Relaxed structures: In6Al2Sb3As5

Hydrostatic pressure was applied to In6Al2Sb3As5. The atoms and the lattice relaxed at each pressure.

In6Al2Sb3As5 (R3m), relaxed in SOGGA (VASP):
{"group": "R3m", "cell": {"a": 4.339, "c": 85.086}, "sites": [["Al", "3a", 0, 0, 0.1598], ["Al", "3a", 0, 0, 0.6523], ["As", "3a", 0, 0, 0.2493], ["As", "3a", 0, 0, 0.5007], ["As", "3a", 0, 0, 0.6235], ["As", "3a", 0, 0, 0.7516], ["As", "3a", 0, 0, 0.8752], ["In", "3a", 0, 0, 0.0289], ["In", "3a", 0, 0, 0.2802], ["In", "3a", 0, 0, 0.4083], ["In", "3a", 0, 0, 0.5318], ["In", "3a", 0, 0, 0.7823], ["In", "3a", 0, 0, 0.9061], ["Sb", "3a", 0, 0, 0.1286], ["Sb", "3a", 0, 0, 0.3753], ["Sb", "3a", 0, 0, 0.996]]}

In6Al2Sb3As5 (R3m), at 1 GPa, relaxed in r2SCAN (VASP):
{"group": "R3m", "cell": {"a": 4.342, "c": 85.245}, "sites": [["Al", "3a", 0, 0, 0.1597], ["Al", "3a", 0, 0, 0.6523], ["As", "3a", 0, 0, 0.2494], ["As", "3a", 0, 0, 0.5007], ["As", "3a", 0, 0, 0.6237], ["As", "3a", 0, 0, 0.7516], ["As", "3a", 0, 0, 0.8752], ["In", "3a", 0, 0, 0.0288], ["In", "3a", 0, 0, 0.2803], ["In", "3a", 0, 0, 0.4082], ["In", "3a", 0, 0, 0.5318], ["In", "3a", 0, 0, 0.7823], ["In", "3a", 0, 0, 0.9061], ["Sb", "3a", 0, 0, 0.1286], ["Sb", "3a", 0, 0, 0.3753], ["Sb", "3a", 0, 0, 0.996]]}

In6Al2Sb3As5 (R3m), at 1 GPa, relaxed in PBEsol (VASP):
{"group": "R3m", "cell": {"a": 4.329, "c": 84.888}, "sites": [["Al", "3a", 0, 0, 0.3477], ["Al", "3a", 0, 0, 0.8402], ["As", "3a", 0, 0, 0.1248], ["As", "3a", 0, 0, 0.2484], ["As", "3a", 0, 0, 0.3764], ["As", "3a", 0, 0, 0.4993], ["As", "3a", 0, 0, 0.7507], ["In", "3a", 0, 0, 0.0939], ["In", "3a", 0, 0, 0.2177], ["In", "3a", 0, 0, 0.4682], ["In", "3a", 0, 0, 0.5917], ["In", "3a", 0, 0, 0.7198], ["In", "3a", 0, 0, 0.9711], ["Sb", "3a", 0, 0, 0.004], ["Sb", "3a", 0, 0, 0.6247], ["Sb", "3a", 0, 0, 0.8713]]}

In6Al2Sb3As5 (R3m), at 1 GPa, relaxed in SOGGA (VASP):
{"group": "R3m", "cell": {"a": 4.313, "c": 84.6}, "sites": [["Al", "3a", 0, 0, 0.3477], ["Al", "3a", 0, 0, 0.8401], ["As", "3a", 0, 0, 0.1248], ["As", "3a", 0, 0, 0.2484], ["As", "3a", 0, 0, 0.3765], ["As", "3a", 0, 0, 0.4993], ["As", "3a", 0, 0, 0.7507], ["In", "3a", 0, 0, 0.094], ["In", "3a", 0, 0, 0.2177], ["In", "3a", 0, 0, 0.4682], ["In", "3a", 0, 0, 0.5917], ["In", "3a", 0, 0, 0.7198], ["In", "3a", 0, 0, 0.9712], ["Sb", "3a", 0, 0, 0.004], ["Sb", "3a", 0, 0, 0.6246], ["Sb", "3a", 0, 0, 0.8713]]}

In6Al2Sb3As5 (R3m), at 2 GPa, relaxed in r2SCAN (VASP):
{"group": "R3m", "cell": {"a": 4.318, "c": 84.803}, "sites": [["Al", "3a", 0, 0, 0.3477], ["Al", "3a", 0, 0, 0.8402], ["As", "3a", 0, 0, 0.1248], ["As", "3a", 0, 0, 0.2484], ["As", "3a", 0, 0, 0.3764], ["As", "3a", 0, 0, 0.4993], ["As", "3a", 0, 0, 0.7506], ["In", "3a", 0, 0, 0.0939], ["In", "3a", 0, 0, 0.2177], ["In", "3a", 0, 0, 0.4682], ["In", "3a", 0, 0, 0.5918], ["In", "3a", 0, 0, 0.7198], ["In", "3a", 0, 0, 0.9712], ["Sb", "3a", 0, 0, 0.004], ["Sb", "3a", 0, 0, 0.6247], ["Sb", "3a", 0, 0, 0.8713]]}

In6Al2Sb3As5 (R3m), at 2 GPa, relaxed in PBEsol (VASP):
{"group": "R3m", "cell": {"a": 4.304, "c": 84.427}, "sites": [["Al", "3a", 0, 0, 0.1599], ["Al", "3a", 0, 0, 0.6523], ["As", "3a", 0, 0, 0.2493], ["As", "3a", 0, 0, 0.5006], ["As", "3a", 0, 0, 0.6235], ["As", "3a", 0, 0, 0.7516], ["As", "3a", 0, 0, 0.8751], ["In", "3a", 0, 0, 0.0288], ["In", "3a", 0, 0, 0.2802], ["In", "3a", 0, 0, 0.4083], ["In", "3a", 0, 0, 0.5318], ["In", "3a", 0, 0, 0.7823], ["In", "3a", 0, 0, 0.906], ["Sb", "3a", 0, 0, 0.1287], ["Sb", "3a", 0, 0, 0.3754], ["Sb", "3a", 0, 0, 0.996]]}

In6Al2Sb3As5 (R3m), at 2 GPa, relaxed in SOGGA (VASP):
{"group": "R3m", "cell": {"a": 4.29, "c": 84.153}, "sites": [["Al", "3a", 0, 0, 0.16], ["Al", "3a", 0, 0, 0.6523], ["As", "3a", 0, 0, 0.2493], ["As", "3a", 0, 0, 0.5006], ["As", "3a", 0, 0, 0.6235], ["As", "3a", 0, 0, 0.7516], ["As", "3a", 0, 0, 0.8751], ["In", "3a", 0, 0, 0.0288], ["In", "3a", 0, 0, 0.2802], ["In", "3a", 0, 0, 0.4083], ["In", "3a", 0, 0, 0.5318], ["In", "3a", 0, 0, 0.7823], ["In", "3a", 0, 0, 0.906], ["Sb", "3a", 0, 0, 0.1288], ["Sb", "3a", 0, 0, 0.3754], ["Sb", "3a", 0, 0, 0.996]]}

In6Al2Sb3As5 (R3m), at 4 GPa, relaxed in r2SCAN (VASP):
{"group": "R3m", "cell": {"a": 4.275, "c": 83.982}, "sites": [["Al", "3a", 0, 0, 0.3477], ["Al", "3a", 0, 0, 0.8401], ["As", "3a", 0, 0, 0.1248], ["As", "3a", 0, 0, 0.2484], ["As", "3a", 0, 0, 0.3764], ["As", "3a", 0, 0, 0.4993], ["As", "3a", 0, 0, 0.7506], ["In", "3a", 0, 0, 0.0939], ["In", "3a", 0, 0, 0.2177], ["In", "3a", 0, 0, 0.4682], ["In", "3a", 0, 0, 0.5918], ["In", "3a", 0, 0, 0.7198], ["In", "3a", 0, 0, 0.9712], ["Sb", "3a", 0, 0, 0.004], ["Sb", "3a", 0, 0, 0.6246], ["Sb", "3a", 0, 0, 0.8712]]}

In6Al2Sb3As5 (R3m), at 4 GPa, relaxed in PBEsol (VASP):
{"group": "R3m", "cell": {"a": 4.26, "c": 83.601}, "sites": [["Al", "3a", 0, 0, 0.1601], ["Al", "3a", 0, 0, 0.6523], ["As", "3a", 0, 0, 0.2493], ["As", "3a", 0, 0, 0.5006], ["As", "3a", 0, 0, 0.6235], ["As", "3a", 0, 0, 0.7516], ["As", "3a", 0, 0, 0.8751], ["In", "3a", 0, 0, 0.0288], ["In", "3a", 0, 0, 0.2802], ["In", "3a", 0, 0, 0.4083], ["In", "3a", 0, 0, 0.5317], ["In", "3a", 0, 0, 0.7823], ["In", "3a", 0, 0, 0.906], ["Sb", "3a", 0, 0, 0.1289], ["Sb", "3a", 0, 0, 0.3754], ["Sb", "3a", 0, 0, 0.996]]}

In6Al2Sb3As5 (R3m), at 4 GPa, relaxed in SOGGA (VASP):
{"group": "R3m", "cell": {"a": 4.247, "c": 83.348}, "sites": [["Al", "3a", 0, 0, 0.1602], ["Al", "3a", 0, 0, 0.6522], ["As", "3a", 0, 0, 0.2492], ["As", "3a", 0, 0, 0.5006], ["As", "3a", 0, 0, 0.6234], ["As", "3a", 0, 0, 0.7516], ["As", "3a", 0, 0, 0.8751], ["In", "3a", 0, 0, 0.0287], ["In", "3a", 0, 0, 0.2801], ["In", "3a", 0, 0, 0.4084], ["In", "3a", 0, 0, 0.5317], ["In", "3a", 0, 0, 0.7823], ["In", "3a", 0, 0, 0.906], ["Sb", "3a", 0, 0, 0.129], ["Sb", "3a", 0, 0, 0.3755], ["Sb", "3a", 0, 0, 0.996]]}
